Relaxed structures: Ga2Al3P4As

In Ga2Al3P4As, every P atom was replaced by N or Sb. Each began in the structure of Ga2Al3P4As, and the atoms and the lattice relaxed within its symmetry.

Ga2Al3P4As (Imm2), relaxed in MS2 (VASP):
{"group": "Imm2", "cell": {"a": 3.89, "b": 3.89, "c": 27.466}, "sites": [["Al", "2a", 0, 0, 0.1981], ["Al", "2a", 0, 0, 0.4032], ["Al", "2a", 0, 0, 0.797], ["As", "2b", 0, 0.5, 0.8501], ["Ga", "2a", 0, 0, 0.0019], ["Ga", "2a", 0, 0, 0.5999], ["P", "2b", 0, 0.5, 0.0508], ["P", "2b", 0, 0.5, 0.2475], ["P", "2b", 0, 0.5, 0.4525], ["P", "2b", 0, 0.5, 0.649]]}

Ga2Al3N4As (Imm2), relaxed in PBEsol (VASP):
{"group": "Imm2", "cell": {"a": 3.274, "b": 3.277, "c": 23.748}, "sites": [["Al", "2a", 0, 0, 0.2241], ["Al", "2a", 0, 0, 0.5787], ["Al", "2a", 0, 0, 0.8092], ["As", "2b", 0, 0.5, 0.6513], ["Ga", "2a", 0, 0, 0.398], ["Ga", "2a", 0, 0, 0.9901], ["N", "2b", 0, 0.5, 0.0369], ["N", "2b", 0, 0.5, 0.2662], ["N", "2b", 0, 0.5, 0.444], ["N", "2b", 0, 0.5, 0.8516]]}

Ga2Al3N4As (Imm2), relaxed in MS2 (VASP):
{"group": "Imm2", "cell": {"a": 3.269, "b": 3.279, "c": 23.584}, "sites": [["Al", "2b", 0, 0.5, 0.2235], ["Al", "2b", 0, 0.5, 0.579], ["Al", "2b", 0, 0.5, 0.8092], ["As", "2a", 0, 0, 0.651], ["Ga", "2b", 0, 0.5, 0.3982], ["Ga", "2b", 0, 0.5, 0.9905], ["N", "2a", 0, 0, 0.0369], ["N", "2a", 0, 0, 0.266], ["N", "2a", 0, 0, 0.4441], ["N", "2a", 0, 0, 0.8516]]}

Ga2Al3Sb4As (Imm2), relaxed in r2SCAN (VASP):
{"group": "Imm2", "cell": {"a": 4.293, "b": 4.295, "c": 30.226}, "sites": [["Al", "2a", 0, 0, 0.1938], ["Al", "2a", 0, 0, 0.6055], ["Al", "2a", 0, 0, 0.7975], ["As", "2b", 0, 0.5, 0.6496], ["Ga", "2a", 0, 0, 0.0027], ["Ga", "2a", 0, 0, 0.4006], ["Sb", "2b", 0, 0.5, 0.0538], ["Sb", "2b", 0, 0.5, 0.2456], ["Sb", "2b", 0, 0.5, 0.4516], ["Sb", "2b", 0, 0.5, 0.8493]]}

Ga2Al3Sb4As (Imm2), relaxed in PBEsol (VASP):
{"group": "Imm2", "cell": {"a": 4.286, "b": 4.288, "c": 30.115}, "sites": [["Al", "2b", 0, 0.5, 0.1938], ["Al", "2b", 0, 0.5, 0.6054], ["Al", "2b", 0, 0.5, 0.7976], ["As", "2a", 0, 0, 0.6496], ["Ga", "2b", 0, 0.5, 0.0026], ["Ga", "2b", 0, 0.5, 0.4007], ["Sb", "2a", 0, 0, 0.0536], ["Sb", "2a", 0, 0, 0.2456], ["Sb", "2a", 0, 0, 0.4516], ["Sb", "2a", 0, 0, 0.8495]]}

Ga2Al3Sb4As (Imm2), relaxed in MS2 (VASP):
{"group": "Imm2", "cell": {"a": 4.286, "b": 4.29, "c": 30.111}, "sites": [["Al", "2a", 0, 0, 0.1941], ["Al", "2a", 0, 0, 0.6054], ["Al", "2a", 0, 0, 0.7978], ["As", "2b", 0, 0.5, 0.6498], ["Ga", "2a", 0, 0, 0.0024], ["Ga", "2a", 0, 0, 0.4002], ["Sb", "2b", 0, 0.5, 0.0534], ["Sb", "2b", 0, 0.5, 0.2459], ["Sb", "2b", 0, 0.5, 0.4514], ["Sb", "2b", 0, 0.5, 0.8496]]}
